SrPbHgO2Cl2 (Cm)

SrPbHgO2Cl2 was derived from BaPbHgO2Br2 (Cm) by replacing Br by Cl, then replacing Ba by Sr.

How was it computed?
We optimised the atoms and lattice with plane-wave HSE06 in our DFT code, keeping the symmetry. For comparison we relaxed it with r2SCAN (our DFT code) and the machine-learned potential MACE-MPA-0.

Computing times, on virtual CPUs of a shared AMD EPYC server
Method | k-points | One run
HSE06 (our DFT code) | 6×6×3 | 76 s on 2 CPUs
r2SCAN (our DFT code) | 7×7×4 | 81 s on 1 CPU
rSCAN (VASP) | 7×7×4 | not given
HLE17 (VASP) | 7×7×4 | not given
DD-RSH-CAM (VASP) | 4×4×2 | not given
MACE-MPA-0 | n/a | under 1 s on 1 CPU
One run is the wall time to compute the 7-atom cell from scratch, at fixed geometry with those k-points, plus any analysis of its bands, orbitals and charges, which differs between methods. One run of DD-RSH-CAM (VASP) leaves out the run for its permittivity. Semilocal runs correct the energies, forces and stresses of HSE06 (our DFT code) for a coarse k-mesh, and a single run's time leaves them out.

Spin-orbit coupling is left out of the properties listed below, though the crystal holds Hg and Pb.

Where are the atoms?
{"space_group": "Cm (No. 8)", "abc_angstrom": [11.941, 3.918, 7.858], "angles": [90, 121.7, 90], "sites": [["O", "2a", 0.3735, 0, 0.8054], ["O", "2a", 0.9995, 0, 0.6704], ["Cl", "2a", 0.5824, 0, 0.3481], ["Cl", "2a", 0.7313, 0, 0.0702], ["Sr", "2a", 0.0073, 0, 0.0037], ["Hg", "2a", 0.1867, 0, 0.7367], ["Pb", "2a", 0.3791, 0, 0.5162]]}

What does the calculation predict?
Property | HSE06 | r2SCAN | MACE-MPA-0
Band gap (eV) | 3.98 | 3.24 | n/a
Formation energy (eV/atom) | −1.595 | −1.762 | −1.667
Volume per atom (Å³) | 22.34 | 22.06 | 23.12
Bulk modulus (GPa) | 38 | 43 | 35
Harmonic-mean electron mass (m_e) | n/a | 0.739 | n/a
Harmonic-mean hole mass (m_e) | n/a | 2.24 | n/a

In HSE06 the gap is indirect. The hybrid DD-RSH-CAM in the program VASP disagrees on the band gap, giving 5.05 eV.

What is known of its stability?
At 0 K, PBEsol in our DFT code finds no imaginary vibration at the zone centre.